Triclinic CuTaVO6 from first principles

CuTaVO6 was derived from CuV2O6 (P-1) by replacing 50% of the V by Ta in an ordered pattern.

How was it computed?
The geometry is from PBEsol (VASP, 520 eV cutoff). Single-point runs followed with the hybrid HSE06 (VASP).

Computing times, on virtual CPUs of a shared Intel Xeon server
Method | k-points | One run
PBEsol (VASP) | 7×5×4 | not given
r2SCAN (GPAW) | 7×5×4 | 8.8 min on 8 CPUs
MVS (VASP) | 7×5×4 | not given
SCAN0 (VASP) | 4×3×2 | not given
HSE06 (VASP) | 4×3×2 | not given
PBEsol+DMFT (w2dynamics) | 10×8×6 | not given
One run is the wall time to compute the 9-atom cell from scratch, at fixed geometry with those k-points, plus any analysis of its bands, orbitals and charges, which differs between methods. DMFT's k-points and times are for primitive cells, which can have fewer atoms, and one run covers its bands and all the iterations of its loop.

The cell's proportions changed by 32% as it relaxed. Bulk CuTaVO6 was computed with parallel spins. At its relaxed geometry under PBEsol, one antiparallel start ends about 20 meV per magnetic atom lower, so the moment, gap and stability given are not the ground state's.

Where are the atoms?
data_CuTaVO6
_symmetry_space_group_name_H-M 'P1'
_symmetry_Int_Tables_number 1
_cell_length_a 3.763
_cell_length_b 4.987
_cell_length_c 6.342
_cell_angle_alpha 68
_cell_angle_beta 79.3
_cell_angle_gamma 70.62
loop_
_atom_site_label
_atom_site_fract_x
_atom_site_fract_y
_atom_site_fract_z
O1 0.9959 0.3077 0.709
O2 0.0231 0.6644 0.2925
O3 0.737 0.8035 0.903
O4 0.2376 0.2064 0.1183
O5 0.676 0.1919 0.4188
O6 0.3085 0.8279 0.5608
Ta1 0.8267 0.7303 0.6337
V1 0.1863 0.2747 0.3611
Cu1 0.0089 0.9932 0.0027

What does the calculation predict?
Band gap (eV): PBEsol gives 0.02, HSE06 gives 2.87
Formation energy (eV/atom): PBEsol gives −2.134
Spin moment per atom (μB): PBEsol gives 0.11, HSE06 gives 0.11
Volume per atom (Å³): PBEsol gives 11.54

The PBEsol gap is so narrow that the bands may be crossed or inverted. In Quantum ESPRESSO, PBEsol converged to another spin state. SCAN0 typically makes a semiconductor's gap 0.7 eV too wide. The hybrid SCAN0 in the program VASP disagrees on the band gap, giving 3.90 eV. Dynamical mean-field theory (PBEsol+DMFT in w2dynamics; U = 9.4 eV and J = 0.98 eV on Cu d; U = 5.8 eV and J = 0.64 eV on V d; a static U of 8 eV on O p) describes the paramagnet at 600 K. Such results depend on U and J, and a gap is typically 0.6 eV off. The paramagnet is an insulator, whose states are 57% V and Cu d just below the gap and 79% just above. It has a gap of about 1.7 eV and unscreened d moments of up to 0.8 μB.

What is known of its stability?
At 0 K, the machine-learned potential PET-OMat-S finds no imaginary vibration in a supercell of 72 atoms.